Relaxed structures: MgZnS2

In MgZnS2, every S atom was replaced by O or Te. Each began in the structure of MgZnS2, and the atoms and the lattice relaxed within its symmetry.

MgZnS2 (Pmc21), relaxed in rMS-RPBEl (VASP):
{"group": "Pmc2_1", "cell": {"a": 3.94, "b": 6.867, "c": 6.439}, "sites": [["Mg", "2a", 0, 0.1749, 0.0001], ["S", "2a", 0, 0.1695, 0.6149], ["S", "2b", 0.5, 0.3475, 0.1321], ["Zn", "2b", 0.5, 0.3304, 0.4991]]}

MgZnS2 (Pmc21), relaxed in LDA (CP2K):
{"group": "Pmc2_1", "cell": {"a": 3.864, "b": 6.728, "c": 6.316}, "sites": [["Mg", "2a", 0, 0.1754, 0.9993], ["S", "2a", 0, 0.1733, 0.6114], ["S", "2b", 0.5, 0.3495, 0.1356], ["Zn", "2b", 0.5, 0.3333, 0.4999]]}

MgZnTe2 (Pmc21), relaxed in LDA (CP2K):
{"group": "Pmc2_1", "cell": {"a": 4.371, "b": 7.647, "c": 7.212}, "sites": [["Mg", "2a", 0, 0.1737, 0.9985], ["Te", "2a", 0, 0.1746, 0.6123], ["Te", "2b", 0.5, 0.3497, 0.1363], ["Zn", "2b", 0.5, 0.3341, 0.4991]]}
